Relaxed structures: FeAs2

A uniaxial stress strained FeAs2 along [100]. Positive strain is tensile. The atoms and the rest of the lattice relaxed, so that the only stress is the imposed one.

FeAs2 (Pnnm), relaxed in PBEsol (VASP):
{"group": "Pnnm", "cell": {"a": 5.249, "b": 5.914, "c": 2.842}, "sites": [["As", "4g", 0.1793, 0.3601, 0], ["Fe", "2a", 0, 0, 0]]}

FeAs2 (Pnnm), -3% uniaxial strain along [100], relaxed in PBEsol (VASP):
{"group": "Pnnm", "cell": {"a": 5.093, "b": 5.948, "c": 2.875}, "sites": [["As", "4g", 0.1783, 0.3591, 0], ["Fe", "2a", 0, 0, 0]]}

FeAs2 (Pnnm), -3% uniaxial strain along [100], relaxed in r2SCAN (VASP):
{"group": "Pnnm", "cell": {"a": 5.093, "b": 5.995, "c": 2.906}, "sites": [["As", "4g", 0.178, 0.3618, 0], ["Fe", "2a", 0, 0, 0]]}

FeAs2 (Pnnm), -1.5% uniaxial strain along [100], relaxed in PBEsol (VASP):
{"group": "Pnnm", "cell": {"a": 5.172, "b": 5.93, "c": 2.857}, "sites": [["As", "4g", 0.1788, 0.3596, 0], ["Fe", "2a", 0, 0, 0]]}

FeAs2 (Pnnm), -1.5% uniaxial strain along [100], relaxed in r2SCAN (VASP):
{"group": "Pnnm", "cell": {"a": 5.172, "b": 5.979, "c": 2.888}, "sites": [["As", "4g", 0.1783, 0.3624, 0], ["Fe", "2a", 0, 0, 0]]}

FeAs2 (Pnnm), +1.5% uniaxial strain along [100], relaxed in PBEsol (VASP):
{"group": "Pnnm", "cell": {"a": 5.33, "b": 5.895, "c": 2.828}, "sites": [["As", "4g", 0.1799, 0.3606, 0], ["Fe", "2a", 0, 0, 0]]}

FeAs2 (Pnnm), +1.5% uniaxial strain along [100], relaxed in r2SCAN (VASP):
{"group": "Pnnm", "cell": {"a": 5.329, "b": 5.951, "c": 2.857}, "sites": [["As", "4g", 0.1791, 0.3632, 0], ["Fe", "2a", 0, 0, 0]]}

FeAs2 (Pnnm), +3% uniaxial strain along [100], relaxed in PBEsol (VASP):
{"group": "Pnnm", "cell": {"a": 5.409, "b": 5.88, "c": 2.815}, "sites": [["As", "4g", 0.1804, 0.361, 0], ["Fe", "2a", 0, 0, 0]]}

FeAs2 (Pnnm), +3% uniaxial strain along [100], relaxed in r2SCAN (VASP):
{"group": "Pnnm", "cell": {"a": 5.408, "b": 5.938, "c": 2.844}, "sites": [["As", "4g", 0.1795, 0.3636, 0], ["Fe", "2a", 0, 0, 0]]}

FeAs2 (Pnnm), +3% uniaxial strain along [100], other dimensions held, relaxed in PBEsol (VASP):
{"group": "Pnnm", "cell": {"a": 5.409, "b": 5.912, "c": 2.842}, "sites": [["As", "4g", 0.1807, 0.361, 0], ["Fe", "2a", 0, 0, 0]]}

FeAs2 (Pnnm), +3% uniaxial strain along [100], other dimensions held, relaxed in r2SCAN (VASP):
{"group": "Pnnm", "cell": {"a": 5.408, "b": 5.965, "c": 2.872}, "sites": [["As", "4g", 0.1798, 0.3637, 0], ["Fe", "2a", 0, 0, 0]]}
